Crystal record: SrCaMg4Cu4 (P-1)

This crystal was modelled from CaMg2Cu2 (C2/m) by replacing 50% of the Ca by Sc in an ordered pattern, then replacing Sc by Sr.

How was it computed?
PBEsol: plane-wave DFT (our DFT code), gave the structure
HSE06: hybrid DFT (our DFT code), relaxed for itself
PET-OMat-S: machine-learned potential, relaxed for itself
HSE12s: hybrid DFT (our DFT code), relaxed for itself

Computing times, on virtual CPUs of a shared AMD EPYC server
Method | k-points | One run
PBEsol (our DFT code) | 6×5×5 | 72 s on 1 CPU
r2SCAN (VASP) | 6×5×5 | not given
HSE06 (our DFT code) | 6×5×5 | 82 s on 6 CPUs
HSE12s (our DFT code) | 6×5×5 | 74 s on 8 CPUs
PET-OMat-S | n/a | under 1 s on 1 CPU
One run is the wall time to compute the 10-atom cell from scratch, at fixed geometry with those k-points, plus any analysis of its bands, orbitals and charges, which differs between methods.

HSE06 tends to make a metal's bands too wide and its moments too large, so a GGA is often nearer to measurement. HSE12s tends to make a metal's bands too wide and its moments too large, so a GGA is often nearer to measurement. HSE12s is a refit of the screened hybrid HSE06, with more exact exchange of half the range. The density of states is a broadened average over interpolated bands, and can be 20% or more from the value at the Fermi level itself.

Where are the atoms?
The crystal is triclinic (P-1). Its primitive cell in extended XYZ format, in Å:
10
Lattice="5.2716 -2.0305 0.0414 -1.3234 4.0701 5.0114 -1.3325 -4.0746 5.013" pbc="T T T"
Mg 3.079 -0.012 2.159
Mg 1.746 0.014 7.159
Mg -0.463 -2.023 7.907
Mg 0.869 -2.049 2.907
Sr 0 0 0
Ca -1.328 -0.002 5.012
Cu 1.647 -0.01 4.465
Cu 1.699 -4.058 4.493
Cu 0.969 -2.025 5.601
Cu 0.917 2.023 5.573

What does the calculation predict?
Property | PBEsol | HSE06 | PET-OMat-S | HSE12s
Formation energy (eV/atom) | −0.067 | −0.082 | −0.097 | n/a
Volume per atom (Å³) | 21.57 | 22.78 | 22.28 | 23.02
Bulk modulus (GPa) | n/a | n/a | 40 | n/a
Density of states at E_F (states/eV per atom) | 0.48 | 0.41 | n/a | 0.43

It has no band gap in PBEsol. It has none in HSE06 or HSE12s either.

What is known of its stability?
At 0 K, PET-OMat-S finds no imaginary vibration in a supercell of 80 atoms.